Relaxed structures: Cd4SSeTe2

Biaxial strain was applied to Cd4SSeTe2 in the (0001) plane. Positive strain is tensile. Indices refer to the conventional cell of the ordered crystal (R3m). The atoms and the rest of the lattice relaxed, so that the only stress is the imposed one.

Cd4SSeTe2 (R3m), relaxed in HSE06 (our DFT code):
{"group": "R3m", "cell": {"a": 4.445, "c": 43.651}, "sites": [["Cd", "3a", 0, 0, 0.2478], ["Cd", "3a", 0, 0, 0.5071], ["Cd", "3a", 0, 0, 0.7504], ["Cd", "3a", 0, 0, 0.9941], ["S", "3a", 0, 0, 0.1894], ["Se", "3a", 0, 0, 0.9333], ["Te", "3a", 0, 0, 0.4421], ["Te", "3a", 0, 0, 0.6858]]}

Cd4SSeTe2 (R3m), relaxed in LDA (SIESTA):
{"group": "R3m", "cell": {"a": 4.371, "c": 42.882}, "sites": [["Cd", "3a", 0, 0, 0.2476], ["Cd", "3a", 0, 0, 0.5076], ["Cd", "3a", 0, 0, 0.7505], ["Cd", "3a", 0, 0, 0.994], ["S", "3a", 0, 0, 0.189], ["Se", "3a", 0, 0, 0.933], ["Te", "3a", 0, 0, 0.4424], ["Te", "3a", 0, 0, 0.6859]]}

Cd4SSeTe2 (R3m), -1% biaxial strain in the (0001) plane, relaxed in HSE06 (our DFT code):
{"group": "R3m", "cell": {"a": 4.401, "c": 44.001}, "sites": [["Cd", "3a", 0, 0, 0.0062], ["Cd", "3a", 0, 0, 0.2499], ["Cd", "3a", 0, 0, 0.4932], ["Cd", "3a", 0, 0, 0.7524], ["S", "3a", 0, 0, 0.8104], ["Se", "3a", 0, 0, 0.0664], ["Te", "3a", 0, 0, 0.3139], ["Te", "3a", 0, 0, 0.5576]]}

Cd4SSeTe2 (R3m), -1% biaxial strain in the (0001) plane, relaxed in PBEsol (our DFT code):
{"group": "R3m", "cell": {"a": 4.354, "c": 43.537}, "sites": [["Cd", "3a", 0, 0, 0.2475], ["Cd", "3a", 0, 0, 0.5071], ["Cd", "3a", 0, 0, 0.75], ["Cd", "3a", 0, 0, 0.9937], ["S", "3a", 0, 0, 0.1895], ["Se", "3a", 0, 0, 0.9335], ["Te", "3a", 0, 0, 0.4426], ["Te", "3a", 0, 0, 0.6862]]}

Cd4SSeTe2 (R3m), -1% biaxial strain in the (0001) plane, relaxed in r2SCAN (our DFT code):
{"group": "R3m", "cell": {"a": 4.397, "c": 43.931}, "sites": [["Cd", "3a", 0, 0, 0.2476], ["Cd", "3a", 0, 0, 0.507], ["Cd", "3a", 0, 0, 0.7501], ["Cd", "3a", 0, 0, 0.9937], ["S", "3a", 0, 0, 0.1896], ["Se", "3a", 0, 0, 0.9335], ["Te", "3a", 0, 0, 0.4425], ["Te", "3a", 0, 0, 0.6861]]}

Cd4SSeTe2 (R3m), -1% biaxial strain in the (0001) plane, relaxed in LDA (SIESTA):
{"group": "R3m", "cell": {"a": 4.328, "c": 43.288}, "sites": [["Cd", "3a", 0, 0, 0.2472], ["Cd", "3a", 0, 0, 0.5073], ["Cd", "3a", 0, 0, 0.7501], ["Cd", "3a", 0, 0, 0.9937], ["S", "3a", 0, 0, 0.1893], ["Se", "3a", 0, 0, 0.9334], ["Te", "3a", 0, 0, 0.4428], ["Te", "3a", 0, 0, 0.6862]]}

Cd4SSeTe2 (R3m), -0.5% biaxial strain in the (0001) plane, relaxed in HSE06 (our DFT code):
{"group": "R3m", "cell": {"a": 4.423, "c": 43.825}, "sites": [["Cd", "3a", 0, 0, 0.006], ["Cd", "3a", 0, 0, 0.2498], ["Cd", "3a", 0, 0, 0.4931], ["Cd", "3a", 0, 0, 0.7523], ["S", "3a", 0, 0, 0.8105], ["Se", "3a", 0, 0, 0.0665], ["Te", "3a", 0, 0, 0.3141], ["Te", "3a", 0, 0, 0.5578]]}

Cd4SSeTe2 (R3m), -0.5% biaxial strain in the (0001) plane, relaxed in PBEsol (our DFT code):
{"group": "R3m", "cell": {"a": 4.376, "c": 43.348}, "sites": [["Cd", "3a", 0, 0, 0.2477], ["Cd", "3a", 0, 0, 0.5072], ["Cd", "3a", 0, 0, 0.7502], ["Cd", "3a", 0, 0, 0.9938], ["S", "3a", 0, 0, 0.1893], ["Se", "3a", 0, 0, 0.9334], ["Te", "3a", 0, 0, 0.4424], ["Te", "3a", 0, 0, 0.686]]}

Cd4SSeTe2 (R3m), -0.5% biaxial strain in the (0001) plane, relaxed in r2SCAN (our DFT code):
{"group": "R3m", "cell": {"a": 4.419, "c": 43.746}, "sites": [["Cd", "3a", 0, 0, 0.2477], ["Cd", "3a", 0, 0, 0.5072], ["Cd", "3a", 0, 0, 0.7502], ["Cd", "3a", 0, 0, 0.9938], ["S", "3a", 0, 0, 0.1895], ["Se", "3a", 0, 0, 0.9333], ["Te", "3a", 0, 0, 0.4424], ["Te", "3a", 0, 0, 0.6859]]}

Cd4SSeTe2 (R3m), -0.5% biaxial strain in the (0001) plane, relaxed in LDA (SIESTA):
{"group": "R3m", "cell": {"a": 4.35, "c": 43.085}, "sites": [["Cd", "3a", 0, 0, 0.0061], ["Cd", "3a", 0, 0, 0.2497], ["Cd", "3a", 0, 0, 0.4926], ["Cd", "3a", 0, 0, 0.7526], ["S", "3a", 0, 0, 0.8109], ["Se", "3a", 0, 0, 0.0668], ["Te", "3a", 0, 0, 0.3139], ["Te", "3a", 0, 0, 0.5574]]}

Cd4SSeTe2 (R3m), +0.5% biaxial strain in the (0001) plane, relaxed in HSE06 (our DFT code):
{"group": "R3m", "cell": {"a": 4.467, "c": 43.48}, "sites": [["Cd", "3a", 0, 0, 0.0057], ["Cd", "3a", 0, 0, 0.2494], ["Cd", "3a", 0, 0, 0.4928], ["Cd", "3a", 0, 0, 0.752], ["S", "3a", 0, 0, 0.8107], ["Se", "3a", 0, 0, 0.0668], ["Te", "3a", 0, 0, 0.3144], ["Te", "3a", 0, 0, 0.5581]]}

Cd4SSeTe2 (R3m), +0.5% biaxial strain in the (0001) plane, relaxed in PBEsol (our DFT code):
{"group": "R3m", "cell": {"a": 4.42, "c": 42.974}, "sites": [["Cd", "3a", 0, 0, 0.248], ["Cd", "3a", 0, 0, 0.5074], ["Cd", "3a", 0, 0, 0.7506], ["Cd", "3a", 0, 0, 0.9942], ["S", "3a", 0, 0, 0.1891], ["Se", "3a", 0, 0, 0.9331], ["Te", "3a", 0, 0, 0.4421], ["Te", "3a", 0, 0, 0.6857]]}

Cd4SSeTe2 (R3m), +0.5% biaxial strain in the (0001) plane, relaxed in r2SCAN (our DFT code):
{"group": "R3m", "cell": {"a": 4.464, "c": 43.381}, "sites": [["Cd", "3a", 0, 0, 0.0059], ["Cd", "3a", 0, 0, 0.2494], ["Cd", "3a", 0, 0, 0.4925], ["Cd", "3a", 0, 0, 0.752], ["S", "3a", 0, 0, 0.8108], ["Se", "3a", 0, 0, 0.067], ["Te", "3a", 0, 0, 0.3144], ["Te", "3a", 0, 0, 0.5579]]}

Cd4SSeTe2 (R3m), +0.5% biaxial strain in the (0001) plane, relaxed in LDA (SIESTA):
{"group": "R3m", "cell": {"a": 4.393, "c": 42.682}, "sites": [["Cd", "3a", 0, 0, 0.0058], ["Cd", "3a", 0, 0, 0.2493], ["Cd", "3a", 0, 0, 0.4922], ["Cd", "3a", 0, 0, 0.7523], ["S", "3a", 0, 0, 0.8111], ["Se", "3a", 0, 0, 0.0671], ["Te", "3a", 0, 0, 0.3143], ["Te", "3a", 0, 0, 0.5578]]}

Cd4SSeTe2 (R3m), +1% biaxial strain in the (0001) plane, relaxed in HSE06 (our DFT code):
{"group": "R3m", "cell": {"a": 4.49, "c": 43.31}, "sites": [["Cd", "3a", 0, 0, 0.2481], ["Cd", "3a", 0, 0, 0.5073], ["Cd", "3a", 0, 0, 0.7507], ["Cd", "3a", 0, 0, 0.9944], ["S", "3a", 0, 0, 0.1892], ["Se", "3a", 0, 0, 0.9331], ["Te", "3a", 0, 0, 0.4418], ["Te", "3a", 0, 0, 0.6855]]}

Cd4SSeTe2 (R3m), +1% biaxial strain in the (0001) plane, relaxed in PBEsol (our DFT code):
{"group": "R3m", "cell": {"a": 4.442, "c": 42.792}, "sites": [["Cd", "3a", 0, 0, 0.2481], ["Cd", "3a", 0, 0, 0.5076], ["Cd", "3a", 0, 0, 0.7507], ["Cd", "3a", 0, 0, 0.9943], ["S", "3a", 0, 0, 0.189], ["Se", "3a", 0, 0, 0.9329], ["Te", "3a", 0, 0, 0.4419], ["Te", "3a", 0, 0, 0.6855]]}

Cd4SSeTe2 (R3m), +1% biaxial strain in the (0001) plane, relaxed in r2SCAN (our DFT code):
{"group": "R3m", "cell": {"a": 4.486, "c": 43.201}, "sites": [["Cd", "3a", 0, 0, 0.2482], ["Cd", "3a", 0, 0, 0.5076], ["Cd", "3a", 0, 0, 0.7507], ["Cd", "3a", 0, 0, 0.9943], ["S", "3a", 0, 0, 0.1891], ["Se", "3a", 0, 0, 0.9329], ["Te", "3a", 0, 0, 0.4419], ["Te", "3a", 0, 0, 0.6854]]}

Cd4SSeTe2 (R3m), +1% biaxial strain in the (0001) plane, relaxed in LDA (SIESTA):
{"group": "R3m", "cell": {"a": 4.415, "c": 42.483}, "sites": [["Cd", "3a", 0, 0, 0.2479], ["Cd", "3a", 0, 0, 0.5079], ["Cd", "3a", 0, 0, 0.7508], ["Cd", "3a", 0, 0, 0.9944], ["S", "3a", 0, 0, 0.1887], ["Se", "3a", 0, 0, 0.9327], ["Te", "3a", 0, 0, 0.4421], ["Te", "3a", 0, 0, 0.6855]]}

Cd4SSeTe2 (R3m), +1% biaxial strain in the (0001) plane, other dimensions held, relaxed in HSE06 (our DFT code):
{"group": "R3m", "cell": {"a": 4.49, "c": 43.652}, "sites": [["Cd", "3a", 0, 0, 0.248], ["Cd", "3a", 0, 0, 0.5071], ["Cd", "3a", 0, 0, 0.7506], ["Cd", "3a", 0, 0, 0.9943], ["S", "3a", 0, 0, 0.1893], ["Se", "3a", 0, 0, 0.9333], ["Te", "3a", 0, 0, 0.4418], ["Te", "3a", 0, 0, 0.6856]]}

Cd4SSeTe2 (R3m), +1% biaxial strain in the (0001) plane, other dimensions held, relaxed in PBEsol (our DFT code):
{"group": "R3m", "cell": {"a": 4.442, "c": 43.158}, "sites": [["Cd", "3a", 0, 0, 0.248], ["Cd", "3a", 0, 0, 0.5073], ["Cd", "3a", 0, 0, 0.7506], ["Cd", "3a", 0, 0, 0.9942], ["S", "3a", 0, 0, 0.1892], ["Se", "3a", 0, 0, 0.9331], ["Te", "3a", 0, 0, 0.4419], ["Te", "3a", 0, 0, 0.6856]]}

Cd4SSeTe2 (R3m), +1% biaxial strain in the (0001) plane, other dimensions held, relaxed in r2SCAN (our DFT code):
{"group": "R3m", "cell": {"a": 4.486, "c": 43.563}, "sites": [["Cd", "3a", 0, 0, 0.248], ["Cd", "3a", 0, 0, 0.5074], ["Cd", "3a", 0, 0, 0.7506], ["Cd", "3a", 0, 0, 0.9942], ["S", "3a", 0, 0, 0.1893], ["Se", "3a", 0, 0, 0.9331], ["Te", "3a", 0, 0, 0.442], ["Te", "3a", 0, 0, 0.6855]]}

Cd4SSeTe2 (R3m), +1% biaxial strain in the (0001) plane, other dimensions held, relaxed in LDA (SIESTA):
{"group": "R3m", "cell": {"a": 4.415, "c": 42.882}, "sites": [["Cd", "3a", 0, 0, 0.2478], ["Cd", "3a", 0, 0, 0.5076], ["Cd", "3a", 0, 0, 0.7507], ["Cd", "3a", 0, 0, 0.9943], ["S", "3a", 0, 0, 0.189], ["Se", "3a", 0, 0, 0.9329], ["Te", "3a", 0, 0, 0.4421], ["Te", "3a", 0, 0, 0.6857]]}
